Relaxed structures: YGaAl4N6

In YGaAl4N6, one Al atom in 8 (site 2 of 4) was replaced by Si, Ge or Pb. All runs used one cell of 24 atoms, in which the atoms and the lattice relaxed.

Si substituting for Al (site 2 of 4) in YGaAl4N6 (Cm), 1 in 8, relaxed in PBE (VASP):
24
Lattice="-0.023 3.2189 5.1389 0.0184 3.2184 -5.1386 -8.6384 -1.6032 0.0364" pbc="T T T"
Ga -3.708 3.219 -2.566
Y -6.706 1.616 -2.455
Al -1.078 1.637 -2.504
N -4.547 1.618 -1.894
N -1.897 3.221 -1.882
N -8.032 0.001 -1.818
N -8.022 3.233 -1.807
Al -7.708 -0.009 0
Si -1.927 0.002 0.022
Al -4.712 1.621 -0.025
Al -7.712 3.242 0.013
Al -1.967 3.219 0.011
Al -4.709 4.819 -0.024
N -6.661 1.609 0.332
N -6.638 4.841 0.34
N -3.673 0.003 0.544
N -3.798 3.218 0.608
N -1.089 1.522 0.657
N -1.101 4.919 0.656
Al -1.089 1.585 2.64
Ga -3.756 3.218 2.594
Y -6.721 1.62 2.672
N -4.564 1.598 3.245
N -1.908 3.219 3.342

Ge substituting for Al (site 2 of 4) in YGaAl4N6 (Cm), 1 in 8, relaxed in PBE (VASP):
24
Lattice="0.0267 3.2728 5.22 -0.0239 3.2708 -5.2188 -8.582 -1.6397 -0.0409" pbc="T T T"
Y -6.654 1.635 -2.593
Al -1.037 1.639 -2.6
Ga -3.727 3.27 -2.574
N -1.863 3.273 -1.969
N -7.907 0.007 -1.938
N -4.523 1.616 -1.894
N -7.911 3.256 -1.94
Al -7.689 0.019 -0.081
Al -7.703 3.248 -0.082
Ge -1.92 0 0.001
Al -4.71 1.639 -0.024
Al -1.902 3.274 -0.007
Al -4.73 4.897 -0.026
N -6.642 1.649 0.302
N -6.688 4.891 0.311
N -3.794 3.272 0.582
N -3.937 -0.009 0.662
N -0.932 1.727 0.676
N -0.944 4.825 0.678
Y -6.661 1.629 2.62
Al -1.011 1.632 2.614
Ga -3.694 3.268 2.589
N -1.836 3.269 3.193
N -4.523 1.65 3.321

Pb substituting for Al (site 2 of 4) in YGaAl4N6 (Cm), 1 in 8, relaxed in PBE (VASP):
24
Lattice="0.0196 3.2955 5.3085 -0.0214 3.2918 -5.3062 -8.6361 -1.6444 -0.0338" pbc="T T T"
Al -0.994 1.645 -2.677
Y -6.671 1.659 -2.646
Ga -3.778 3.291 -2.523
N -7.919 0.014 -1.968
N -7.932 3.288 -1.973
N -1.859 3.295 -2.016
N -4.54 1.592 -1.864
Al -7.698 0.038 -0.1
Al -7.729 3.269 -0.102
Pb -2.012 0.004 -0.007
Al -4.795 1.648 0.003
Al -1.878 3.296 0.008
Al -4.829 4.933 0.002
N -6.697 1.686 0.309
N -6.765 4.914 0.33
N -3.835 3.294 0.582
N -0.824 1.838 0.71
N -0.846 4.76 0.715
N -4.258 -0.011 0.851
Y -6.688 1.647 2.643
Al -0.976 1.65 2.623
Ga -3.73 3.29 2.598
N -1.84 3.292 3.021
N -4.554 1.692 3.438
